Relaxed structures: ZrB2

A uniaxial stress strained ZrB2 along [11-20]. Positive strain is tensile. The atoms and the rest of the lattice relaxed, so that the only stress is the imposed one.

ZrB2 (P6/mmm), relaxed in rev-vdW-DF2 (CP2K):
{"group": "P6/mmm", "cell": {"a": 3.17, "c": 3.552}, "sites": [["B", "2d", "1/3", "2/3", 0.5], ["Zr", "1a", 0, 0, 0]]}

ZrB2 (P6/mmm), -0.8% uniaxial strain along [11-20], relaxed in PBEsol (our DFT code):
{"group": "Cmmm", "cell": {"a": 3.129, "b": 5.465, "c": 3.516}, "sites": [["B", "4j", 0, 0.3332, 0.5], ["Zr", "2a", 0, 0, 0]]}

ZrB2 (P6/mmm), -0.8% uniaxial strain along [11-20], relaxed in PBE (GPAW):
{"group": "Cmmm", "cell": {"a": 3.142, "b": 5.488, "c": 3.545}, "sites": [["B", "4j", 0, 0.3332, 0.5], ["Zr", "2a", 0, 0, 0]]}

ZrB2 (P6/mmm), -0.8% uniaxial strain along [11-20], relaxed in r2SCAN (our DFT code):
{"group": "Cmmm", "cell": {"a": 3.141, "b": 5.486, "c": 3.56}, "sites": [["B", "4j", 0, 0.3332, 0.5], ["Zr", "2a", 0, 0, 0]]}

ZrB2 (P6/mmm), +0.8% uniaxial strain along [11-20], relaxed in PBEsol (our DFT code):
{"group": "Cmmm", "cell": {"a": 3.179, "b": 5.462, "c": 3.5}, "sites": [["B", "4j", 0, 0.3334, 0.5], ["Zr", "2a", 0, 0, 0]]}

ZrB2 (P6/mmm), +0.8% uniaxial strain along [11-20], relaxed in PBE (GPAW):
{"group": "Cmmm", "cell": {"a": 3.193, "b": 5.485, "c": 3.529}, "sites": [["B", "4j", 0, 0.3335, 0.5], ["Zr", "2a", 0, 0, 0]]}

ZrB2 (P6/mmm), +0.8% uniaxial strain along [11-20], relaxed in r2SCAN (our DFT code):
{"group": "Cmmm", "cell": {"a": 3.192, "b": 5.484, "c": 3.545}, "sites": [["B", "4j", 0, 0.3335, 0.5], ["Zr", "2a", 0, 0, 0]]}

ZrB2 (P6/mmm), +1.6% uniaxial strain along [11-20], relaxed in PBEsol (our DFT code):
{"group": "Cmmm", "cell": {"a": 3.205, "b": 5.461, "c": 3.493}, "sites": [["B", "4j", 0, 0.3336, 0.5], ["Zr", "2a", 0, 0, 0]]}

ZrB2 (P6/mmm), +1.6% uniaxial strain along [11-20], relaxed in PBE (GPAW):
{"group": "Cmmm", "cell": {"a": 3.219, "b": 5.484, "c": 3.522}, "sites": [["B", "4j", 0, 0.3336, 0.5], ["Zr", "2a", 0, 0, 0]]}

ZrB2 (P6/mmm), +1.6% uniaxial strain along [11-20], relaxed in r2SCAN (our DFT code):
{"group": "Cmmm", "cell": {"a": 3.217, "b": 5.482, "c": 3.538}, "sites": [["B", "4j", 0, 0.3337, 0.5], ["Zr", "2a", 0, 0, 0]]}

ZrB2 (P6/mmm), +1.6% uniaxial strain along [11-20], relaxed in rev-vdW-DF2 (CP2K):
{"group": "Cmmm", "cell": {"a": 3.22, "b": 5.487, "c": 3.536}, "sites": [["B", "4j", 0, 0.3337, 0.5], ["Zr", "2a", 0, 0, 0]]}

ZrB2 (P6/mmm), +1.6% uniaxial strain along [11-20], other dimensions held, relaxed in PBEsol (our DFT code):
{"group": "Cmmm", "cell": {"a": 3.205, "b": 5.463, "c": 3.508}, "sites": [["B", "4j", 0, 0.3336, 0.5], ["Zr", "2a", 0, 0, 0]]}

ZrB2 (P6/mmm), +1.6% uniaxial strain along [11-20], other dimensions held, relaxed in PBE (GPAW):
{"group": "Cmmm", "cell": {"a": 3.219, "b": 5.487, "c": 3.537}, "sites": [["B", "4j", 0, 0.3336, 0.5], ["Zr", "2a", 0, 0, 0]]}

ZrB2 (P6/mmm), +1.6% uniaxial strain along [11-20], other dimensions held, relaxed in r2SCAN (our DFT code):
{"group": "Cmmm", "cell": {"a": 3.217, "b": 5.485, "c": 3.552}, "sites": [["B", "4j", 0, 0.3337, 0.5], ["Zr", "2a", 0, 0, 0]]}
